Relaxed structures: NbWMo2

A uniaxial stress strained NbWMo2 along [100]. Positive strain is tensile. Indices refer to the conventional cell of the ordered crystal (Cmm2). The atoms and the rest of the lattice relaxed, so that the only stress is the imposed one.

NbWMo2 (Cmm2), -3% uniaxial strain along [100], relaxed in PBE:
{"group": "Cmm2", "cell": {"a": 3.097, "b": 4.565, "c": 9.134}, "sites": [["Mo", "2a", 0, 0, 0.4991], ["Mo", "2b", 0, 0.5, 0.2564], ["Nb", "2a", 0, 0, 0.001], ["W", "2b", 0, 0.5, 0.7435]]}

NbWMo2 (Cmm2), -1.5% uniaxial strain along [100], relaxed in PBE:
{"group": "Cmm2", "cell": {"a": 3.145, "b": 4.545, "c": 9.098}, "sites": [["Mo", "2a", 0, 0, 0.4991], ["Mo", "2b", 0, 0.5, 0.2564], ["Nb", "2a", 0, 0, 0.001], ["W", "2b", 0, 0.5, 0.7435]]}

NbWMo2 (Cmm2), +1.5% uniaxial strain along [100], relaxed in PBE:
{"group": "Cmm2", "cell": {"a": 3.24, "b": 4.512, "c": 9.027}, "sites": [["Mo", "2a", 0, 0, 0.4992], ["Mo", "2b", 0, 0.5, 0.2564], ["Nb", "2a", 0, 0, 0.0009], ["W", "2b", 0, 0.5, 0.7435]]}

NbWMo2 (Cmm2), +3% uniaxial strain along [100], relaxed in PBE:
{"group": "Cmm2", "cell": {"a": 3.288, "b": 4.495, "c": 8.989}, "sites": [["Mo", "2a", 0, 0, 0.4992], ["Mo", "2b", 0, 0.5, 0.2563], ["Nb", "2a", 0, 0, 0.0009], ["W", "2b", 0, 0.5, 0.7436]]}

NbWMo2 (Cmm2), +3% uniaxial strain along [100], other dimensions held, relaxed in PBE:
{"group": "Cmm2", "cell": {"a": 3.288, "b": 4.529, "c": 9.063}, "sites": [["Mo", "2a", 0, 0, 0.4993], ["Mo", "2b", 0, 0.5, 0.2566], ["Nb", "2a", 0, 0, 0.0008], ["W", "2b", 0, 0.5, 0.7433]]}
